Relaxed structures: Zr2CuAsP

Hydrostatic pressure was applied to Zr2CuAsP. The atoms and the lattice relaxed at each pressure.

Zr2CuAsP (P3m1), relaxed in r2SCAN:
{"group": "P3m1", "cell": {"a": 3.845, "c": 13.498}, "sites": [["As", "1a", 0, 0, 0.497], ["As", "1c", "2/3", "1/3", 0.7505], ["Cu", "1a", 0, 0, 0.2409], ["Cu", "1a", 0, 0, 0.7632], ["P", "1a", 0, 0, 0.0028], ["P", "1b", "1/3", "2/3", 0.2463], ["Zr", "1b", "1/3", "2/3", 0.6161], ["Zr", "1b", "1/3", "2/3", 0.9024], ["Zr", "1c", "2/3", "1/3", 0.1049], ["Zr", "1c", "2/3", "1/3", 0.3758]]}

Zr2CuAsP (P3m1), relaxed in PBEsol:
{"group": "P3m1", "cell": {"a": 3.841, "c": 13.148}, "sites": [["As", "1a", 0, 0, 0.4971], ["As", "1c", "2/3", "1/3", 0.7514], ["Cu", "1a", 0, 0, 0.2419], ["Cu", "1a", 0, 0, 0.7611], ["P", "1a", 0, 0, 0.0028], ["P", "1b", "1/3", "2/3", 0.2463], ["Zr", "1b", "1/3", "2/3", 0.6139], ["Zr", "1b", "1/3", "2/3", 0.9014], ["Zr", "1c", "2/3", "1/3", 0.1054], ["Zr", "1c", "2/3", "1/3", 0.3786]]}

Zr2CuAsP (P3m1), relaxed in r2SCAN+SOC:
{"group": "P3m1", "cell": {"a": 3.847, "c": 13.485}, "sites": [["As", "1a", 0, 0, 0.497], ["As", "1c", "2/3", "1/3", 0.7506], ["Cu", "1a", 0, 0, 0.241], ["Cu", "1a", 0, 0, 0.763], ["P", "1a", 0, 0, 0.0028], ["P", "1b", "1/3", "2/3", 0.2463], ["Zr", "1b", "1/3", "2/3", 0.6158], ["Zr", "1b", "1/3", "2/3", 0.9024], ["Zr", "1c", "2/3", "1/3", 0.1049], ["Zr", "1c", "2/3", "1/3", 0.376]]}

Zr2CuAsP (P3m1), relaxed in HSE06 (doubtful: the run may have ended in a false, metastable or unconverged electronic or spin state):
{"group": "P3m1", "cell": {"a": 3.845, "c": 13.374}, "sites": [["As", "1a", 0, 0, 0.4971], ["As", "1c", "2/3", "1/3", 0.7499], ["Cu", "1a", 0, 0, 0.2398], ["Cu", "1a", 0, 0, 0.7648], ["P", "1a", 0, 0, 0.0028], ["P", "1b", "1/3", "2/3", 0.2465], ["Zr", "1b", "1/3", "2/3", 0.6163], ["Zr", "1b", "1/3", "2/3", 0.9032], ["Zr", "1c", "2/3", "1/3", 0.1036], ["Zr", "1c", "2/3", "1/3", 0.3759]]}

Zr2CuAsP (P3m1), at 2.5 GPa, relaxed in r2SCAN:
{"group": "P3m1", "cell": {"a": 3.83, "c": 13.37}, "sites": [["As", "1a", 0, 0, 0.4971], ["As", "1c", "2/3", "1/3", 0.7507], ["Cu", "1a", 0, 0, 0.241], ["Cu", "1a", 0, 0, 0.7629], ["P", "1a", 0, 0, 0.0028], ["P", "1b", "1/3", "2/3", 0.2463], ["Zr", "1b", "1/3", "2/3", 0.6158], ["Zr", "1b", "1/3", "2/3", 0.902], ["Zr", "1c", "2/3", "1/3", 0.1051], ["Zr", "1c", "2/3", "1/3", 0.3763]]}

Zr2CuAsP (P3m1), at 2.5 GPa, relaxed in PBEsol:
{"group": "P3m1", "cell": {"a": 3.838, "c": 12.934}, "sites": [["As", "1a", 0, 0, 0.4972], ["As", "1c", "2/3", "1/3", 0.7519], ["Cu", "1a", 0, 0, 0.2432], ["Cu", "1a", 0, 0, 0.7591], ["P", "1a", 0, 0, 0.0027], ["P", "1b", "1/3", "2/3", 0.2465], ["Zr", "1b", "1/3", "2/3", 0.6116], ["Zr", "1b", "1/3", "2/3", 0.9011], ["Zr", "1c", "2/3", "1/3", 0.1056], ["Zr", "1c", "2/3", "1/3", 0.3812]]}

Zr2CuAsP (P3m1), at 2.5 GPa, relaxed in r2SCAN+SOC:
{"group": "P3m1", "cell": {"a": 3.832, "c": 13.354}, "sites": [["As", "1a", 0, 0, 0.4971], ["As", "1c", "2/3", "1/3", 0.7508], ["Cu", "1a", 0, 0, 0.2412], ["Cu", "1a", 0, 0, 0.7626], ["P", "1a", 0, 0, 0.0028], ["P", "1b", "1/3", "2/3", 0.2463], ["Zr", "1b", "1/3", "2/3", 0.6155], ["Zr", "1b", "1/3", "2/3", 0.902], ["Zr", "1c", "2/3", "1/3", 0.1051], ["Zr", "1c", "2/3", "1/3", 0.3766]]}

Zr2CuAsP (P3m1), at 2.5 GPa, relaxed in HSE06 (doubtful: the run may have ended in a false, metastable or unconverged electronic or spin state):
{"group": "P3m1", "cell": {"a": 3.833, "c": 13.227}, "sites": [["As", "1a", 0, 0, 0.4971], ["As", "1c", "2/3", "1/3", 0.7503], ["Cu", "1a", 0, 0, 0.2402], ["Cu", "1a", 0, 0, 0.7639], ["P", "1a", 0, 0, 0.0027], ["P", "1b", "1/3", "2/3", 0.2467], ["Zr", "1b", "1/3", "2/3", 0.6155], ["Zr", "1b", "1/3", "2/3", 0.9028], ["Zr", "1c", "2/3", "1/3", 0.1039], ["Zr", "1c", "2/3", "1/3", 0.377]]}

Zr2CuAsP (P3m1), at 5 GPa, relaxed in r2SCAN:
{"group": "P3m1", "cell": {"a": 3.817, "c": 13.239}, "sites": [["As", "1a", 0, 0, 0.4972], ["As", "1c", "2/3", "1/3", 0.7509], ["Cu", "1a", 0, 0, 0.2413], ["Cu", "1a", 0, 0, 0.7623], ["P", "1a", 0, 0, 0.0027], ["P", "1b", "1/3", "2/3", 0.2464], ["Zr", "1b", "1/3", "2/3", 0.6153], ["Zr", "1b", "1/3", "2/3", 0.9015], ["Zr", "1c", "2/3", "1/3", 0.1054], ["Zr", "1c", "2/3", "1/3", 0.3771]]}

Zr2CuAsP (P3m1), at 5 GPa, relaxed in PBEsol:
{"group": "P3m1", "cell": {"a": 3.826, "c": 12.81}, "sites": [["As", "1a", 0, 0, 0.4973], ["As", "1c", "2/3", "1/3", 0.752], ["Cu", "1a", 0, 0, 0.2434], ["Cu", "1a", 0, 0, 0.7587], ["P", "1a", 0, 0, 0.0026], ["P", "1b", "1/3", "2/3", 0.2465], ["Zr", "1b", "1/3", "2/3", 0.6113], ["Zr", "1b", "1/3", "2/3", 0.9008], ["Zr", "1c", "2/3", "1/3", 0.1056], ["Zr", "1c", "2/3", "1/3", 0.3817]]}

Zr2CuAsP (P3m1), at 5 GPa, relaxed in r2SCAN+SOC:
{"group": "P3m1", "cell": {"a": 3.819, "c": 13.225}, "sites": [["As", "1a", 0, 0, 0.4972], ["As", "1c", "2/3", "1/3", 0.751], ["Cu", "1a", 0, 0, 0.2415], ["Cu", "1a", 0, 0, 0.762], ["P", "1a", 0, 0, 0.0027], ["P", "1b", "1/3", "2/3", 0.2464], ["Zr", "1b", "1/3", "2/3", 0.615], ["Zr", "1b", "1/3", "2/3", 0.9015], ["Zr", "1c", "2/3", "1/3", 0.1054], ["Zr", "1c", "2/3", "1/3", 0.3774]]}

Zr2CuAsP (P3m1), at 5 GPa, relaxed in HSE06:
{"group": "P3m1", "cell": {"a": 3.855, "c": 12.833}, "sites": [["As", "1a", 0, 0, 0.4973], ["As", "1c", "2/3", "1/3", 0.7517], ["Cu", "1a", 0, 0, 0.2439], ["Cu", "1a", 0, 0, 0.7579], ["P", "1a", 0, 0, 0.0026], ["P", "1b", "1/3", "2/3", 0.2471], ["Zr", "1b", "1/3", "2/3", 0.6083], ["Zr", "1b", "1/3", "2/3", 0.903], ["Zr", "1c", "2/3", "1/3", 0.1036], ["Zr", "1c", "2/3", "1/3", 0.3846]]}

Zr2CuAsP (P3m1), at 7.5 GPa, relaxed in PBEsol:
{"group": "P3m1", "cell": {"a": 3.814, "c": 12.699}, "sites": [["As", "1a", 0, 0, 0.4973], ["As", "1c", "2/3", "1/3", 0.752], ["Cu", "1a", 0, 0, 0.2435], ["Cu", "1a", 0, 0, 0.7585], ["P", "1a", 0, 0, 0.0025], ["P", "1b", "1/3", "2/3", 0.2466], ["Zr", "1b", "1/3", "2/3", 0.6111], ["Zr", "1b", "1/3", "2/3", 0.9006], ["Zr", "1c", "2/3", "1/3", 0.1057], ["Zr", "1c", "2/3", "1/3", 0.3821]]}

Zr2CuAsP (P3m1), at 7.5 GPa, relaxed in r2SCAN+SOC:
{"group": "P3m1", "cell": {"a": 3.809, "c": 13.085}, "sites": [["As", "1a", 0, 0, 0.4972], ["As", "1c", "2/3", "1/3", 0.7513], ["Cu", "1a", 0, 0, 0.242], ["Cu", "1a", 0, 0, 0.7611], ["P", "1a", 0, 0, 0.0026], ["P", "1b", "1/3", "2/3", 0.2465], ["Zr", "1b", "1/3", "2/3", 0.6141], ["Zr", "1b", "1/3", "2/3", 0.9011], ["Zr", "1c", "2/3", "1/3", 0.1056], ["Zr", "1c", "2/3", "1/3", 0.3785]]}

Zr2CuAsP (P3m1), at 7.5 GPa, relaxed in HSE06:
{"group": "P3m1", "cell": {"a": 3.844, "c": 12.714}, "sites": [["As", "1a", 0, 0, 0.4974], ["As", "1c", "2/3", "1/3", 0.7516], ["Cu", "1a", 0, 0, 0.244], ["Cu", "1a", 0, 0, 0.7579], ["P", "1a", 0, 0, 0.0025], ["P", "1b", "1/3", "2/3", 0.2471], ["Zr", "1b", "1/3", "2/3", 0.6083], ["Zr", "1b", "1/3", "2/3", 0.9027], ["Zr", "1c", "2/3", "1/3", 0.1036], ["Zr", "1c", "2/3", "1/3", 0.3849]]}

Zr2CuAsP (P3m1), at 10 GPa, relaxed in r2SCAN:
{"group": "P3m1", "cell": {"a": 3.809, "c": 12.882}, "sites": [["As", "1a", 0, 0, 0.4973], ["As", "1c", "2/3", "1/3", 0.7518], ["Cu", "1a", 0, 0, 0.2434], ["Cu", "1a", 0, 0, 0.7588], ["P", "1a", 0, 0, 0.0026], ["P", "1b", "1/3", "2/3", 0.2467], ["Zr", "1b", "1/3", "2/3", 0.6116], ["Zr", "1b", "1/3", "2/3", 0.9008], ["Zr", "1c", "2/3", "1/3", 0.1058], ["Zr", "1c", "2/3", "1/3", 0.3813]]}

Zr2CuAsP (P3m1), at 10 GPa, relaxed in PBEsol:
{"group": "P3m1", "cell": {"a": 3.803, "c": 12.595}, "sites": [["As", "1a", 0, 0, 0.4974], ["As", "1c", "2/3", "1/3", 0.752], ["Cu", "1a", 0, 0, 0.2435], ["Cu", "1a", 0, 0, 0.7584], ["P", "1a", 0, 0, 0.0025], ["P", "1b", "1/3", "2/3", 0.2467], ["Zr", "1b", "1/3", "2/3", 0.611], ["Zr", "1b", "1/3", "2/3", 0.9005], ["Zr", "1c", "2/3", "1/3", 0.1057], ["Zr", "1c", "2/3", "1/3", 0.3824]]}

Zr2CuAsP (P3m1), at 10 GPa, relaxed in r2SCAN+SOC:
{"group": "P3m1", "cell": {"a": 3.807, "c": 12.899}, "sites": [["As", "1a", 0, 0, 0.4973], ["As", "1c", "2/3", "1/3", 0.7517], ["Cu", "1a", 0, 0, 0.2432], ["Cu", "1a", 0, 0, 0.7592], ["P", "1a", 0, 0, 0.0026], ["P", "1b", "1/3", "2/3", 0.2466], ["Zr", "1b", "1/3", "2/3", 0.612], ["Zr", "1b", "1/3", "2/3", 0.9008], ["Zr", "1c", "2/3", "1/3", 0.1058], ["Zr", "1c", "2/3", "1/3", 0.3808]]}

Zr2CuAsP (P3m1), at 10 GPa, relaxed in HSE06:
{"group": "P3m1", "cell": {"a": 3.831, "c": 12.614}, "sites": [["As", "1a", 0, 0, 0.4974], ["As", "1c", "2/3", "1/3", 0.7517], ["Cu", "1a", 0, 0, 0.244], ["Cu", "1a", 0, 0, 0.7579], ["P", "1a", 0, 0, 0.0025], ["P", "1b", "1/3", "2/3", 0.2472], ["Zr", "1b", "1/3", "2/3", 0.6085], ["Zr", "1b", "1/3", "2/3", 0.9024], ["Zr", "1c", "2/3", "1/3", 0.1038], ["Zr", "1c", "2/3", "1/3", 0.3849]]}
